Relaxed structures: InSb

In InSb at 0.5 GPa, every In atom was replaced by Al or Ga. Each began in the structure of InSb, and the atoms and the lattice relaxed at 0.5 GPa within its symmetry.

AlSb (P63mc), at 0.5 GPa, relaxed in PBE (VASP):
{"group": "P6_3mc", "cell": {"a": 4.38, "c": 7.209}, "sites": [["Al", "2b", "1/3", "2/3", 0.0004], ["Sb", "2b", "1/3", "2/3", 0.3746]]}

GaSb (P63mc), at 0.5 GPa, relaxed in PBE (VASP):
{"group": "P6_3mc", "cell": {"a": 4.365, "c": 7.195}, "sites": [["Ga", "2b", "1/3", "2/3", 0.0006], ["Sb", "2b", "1/3", "2/3", 0.3744]]}
